Computed properties of Au3AlGa2Se6 (C2/m)

This crystal was modelled from AuAlS2 (R-3m) by replacing S by Se, then replacing 66.7% of the Al by Ga in an ordered pattern.

Our DFT code relaxed the cell in PBEsol, with our DFT code's soft PAW datasets, plane waves to 420 eV, Gaussian smearing of 0.02 eV. That geometry also served for the hybrid HSE06 (our DFT code). A copy was also relaxed with the machine-learned potential PET-OMat-S and r2SCAN (GPAW).

Computing times, on virtual CPUs of a shared AMD EPYC server
Method | k-points | One run
PBEsol (our DFT code) | 5×5×3 | 70 s on 1 CPU
r2SCAN (GPAW) | 5×5×3 | not given
rMS-RPBEl (VASP) | 5×5×3 | not given
HSE06 (our DFT code) | 3×3×2 | 52 s on 2 CPUs
HSEsol (VASP) | 3×3×2 | not given
PET-OMat-S | n/a | under 1 s on 1 CPU
One run is the wall time to compute the 12-atom cell from scratch, at fixed geometry with those k-points, plus any analysis of its bands, orbitals and charges, which differs between methods.

The crystal is monoclinic (C2/m). Its primitive cell in extended XYZ format, in Å:
12
Lattice="5.6488 -3.2687 -0.0086 -5.6488 -3.2687 -0.0086 0 2.1608 -7.4887" pbc="T T T"
Ga -3.757 -2.188 -3.753
Ga -0.008 -2.188 -3.753
Al 3.766 -2.188 -3.753
Se -0.028 -4.374 -5.11
Se -1.883 -1.07 -5.106
Se 1.911 -1.106 -5.101
Se 1.911 -3.271 -2.405
Se -0.028 -0.002 -2.396
Se -1.883 -3.307 -2.4
Au 5.539 -3.269 -0.009
Au -1.883 -3.269 -0.009
Au 1.993 -3.269 -0.009

Al has 6 Se at 2.54 Å; Ga has 6 Se at 2.57 to 2.58 Å.

Property | PBEsol | HSE06 | PET-OMat-S | r2SCAN
Band gap (eV) | 0.15 | 1.13 | n/a | 0.61
Formation energy (eV/atom) | −0.318 | n/a | −0.361 | −0.439
Volume per atom (Å³) | 23.06 | n/a | 24.45 | 23.48
Bulk modulus (GPa) | 64 | n/a | 53 | n/a
Harmonic-mean electron mass (m_e) | n/a | n/a | n/a | 0.126
Shear modulus (GPa) | 15 | n/a | 12 | n/a

At 0 K, PBEsol finds a vibration that is very soft or unstable.